Rh5Pt3 (P4/mmm)

The starting structure is a calculated one from the Alexandria database (agm003290609).

Structure relaxed by r2SCAN in our DFT code. Also run on that structure: the hybrid HSE06 (our DFT code). Relaxed separately: PBEsol (our DFT code) and the machine-learned potential PET-OMAD-S.

Computing times, on virtual CPUs of a shared AMD EPYC server
Method | k-points | One run
r2SCAN (our DFT code) | 14×14×3 | 66 s on 1 CPU
r2SCAN (VASP) | 14×14×3 | not given
PBEsol (our DFT code) | 14×14×3 | 42 s on 1 CPU
HSE06 (our DFT code) | 13×13×3 | 58 s on 12 CPUs
HSEsol (our DFT code) | 13×13×3 | 44 s on 12 CPUs
PET-OMAD-S | n/a | under 1 s on 1 CPU
One run is the wall time to compute the 8-atom cell from scratch, at fixed geometry with those k-points, plus any analysis of its bands, orbitals and charges, which differs between methods.

HSE06 tends to make a metal's bands too wide and its moments too large, so a GGA is often nearer to measurement. The density of states is a broadened average over interpolated bands, and can be 20% or more from the value at the Fermi level itself.

The crystal is tetragonal (P4/mmm). Its primitive cell in extended XYZ format, in Å:
8
Lattice="2.7244 0 0 0 2.7244 0 0 0 15.4187" pbc="T T T"
Rh 0 0 0
Rh 0 0 3.91
Rh 0 0 11.509
Rh 1.362 1.362 5.733
Rh 1.362 1.362 9.686
Pt 0 0 7.709
Pt 1.362 1.362 1.948
Pt 1.362 1.362 13.47

At 0 K, PBEsol finds no imaginary vibration at the zone centre.

Property | r2SCAN | HSE06 | PBEsol | PET-OMAD-S
Formation energy (eV/atom) | −0.019 | n/a | −0.016 | −0.029
Volume per atom (Å³) | 14.31 | n/a | 14.07 | 14.03
Bulk modulus (GPa) | n/a | n/a | 293 | 290
Density of states at E_F (states/eV per atom) | 1.62 | 1.08 | 1.64 | n/a
Shear modulus (GPa) | n/a | n/a | 140 | 140
Debye temperature from elasticity (K) | n/a | n/a | 405 | 404
Highest phonon at Γ (cm⁻¹) | n/a | n/a | 237 | 238

It has no band gap in r2SCAN, and the states at the Fermi level are mainly Rh d and Pt d. It has none in HSE06 or HSEsol either.